Monoclinic Mn2ZrTi3O10 from first principles

Mn2ZrTi3O10 was derived from FeTi2O5 (Cmcm) by replacing 25% of the Ti by Zr in an ordered pattern, then replacing Fe by Mn.

The geometry is from HSE06 (420 eV cutoff) under symmetry constraints. Values from r2SCAN follow a separate relaxation.

Computing times, on virtual CPUs of a shared AMD EPYC server
Method | k-points | One run
HSE06 | 7×7×3 | 98 s on 8 CPUs
r2SCAN | 7×7×3 | 2.2 min on 2 CPUs
r2SCAN+rVV10 | 7×7×3 | 3.6 min on 2 CPUs
HISS | 4×4×2 | 4.4 min on 2 CPUs
PBEsol+DMFT (w2dynamics) | 10×10×4 | not given
One run is the wall time to compute the 16-atom cell from scratch, at fixed geometry with those k-points, plus any analysis of its bands, orbitals and charges, which differs between methods. Semilocal runs correct the energies, forces and stresses of HISS for a coarse k-mesh, and a single run's time leaves them out. DMFT's k-points and times are for primitive cells, which can have fewer atoms, and one run covers its bands and all the iterations of its loop.

The formation energy's elemental references include antiferromagnetic fcc Mn. Bulk Mn2ZrTi3O10 was computed with parallel spins. At its relaxed geometry under PBEsol, one antiparallel start ends within 15 meV per magnetic atom, so the true order is left open.

data_Mn2ZrTi3O10
_symmetry_space_group_name_H-M 'Cm'
_symmetry_Int_Tables_number 8
_cell_length_a 10.025
_cell_length_b 3.784
_cell_length_c 10.336
_cell_angle_alpha 90
_cell_angle_beta 90.96
_cell_angle_gamma 90
loop_
_atom_site_label
_atom_site_fract_x
_atom_site_fract_y
_atom_site_fract_z
O1 0.7933 0 0.7549
O2 0.2081 0 0.24
O3 0.0429 0 0.8893
O4 0.9607 0 0.106
O5 0.9399 0 0.3951
O6 0.0392 0 0.6157
O7 0.3156 0 0.9434
O8 0.6877 0 0.0514
O9 0.6928 0 0.4478
O10 0.3147 0 0.569
Zr1 0.1326 0 0.4315
Ti1 0.8667 0 0.5715
Ti2 0.8679 0 0.932
Ti3 0.1339 0 0.0593
Mn1 0.1915 0 0.753
Mn2 0.8125 0 0.2399

Property | Method and value
Band gap (eV) | HSE06 gives 2.85, r2SCAN gives 1.13
Formation energy (eV/atom) | HSE06 gives −2.965, r2SCAN gives −3.051
Spin moment per atom (μB) | HSE06 gives 0.62, r2SCAN gives 0.62
Volume per atom (Å³) | HSE06 gives 12.25, r2SCAN gives 12.27

The hybrid HISS in a DFT program disagrees on the band gap, giving 3.64 eV. Dynamical mean-field theory (PBEsol+DMFT in w2dynamics; U = 6.8 eV and J = 0.76 eV on Mn d; a static U of 8 eV on O p) describes the paramagnet at 600 K. Such results depend on U and J, and a gap is typically 0.6 eV off. The paramagnet is an insulator, whose states are 54% Mn d just below the gap and 1% just above. It has a gap of about 2.3 eV and unscreened d moments of up to 4.8 μB.

At 0 K, PBEsol in a DFT program finds no imaginary vibration at the zone centre.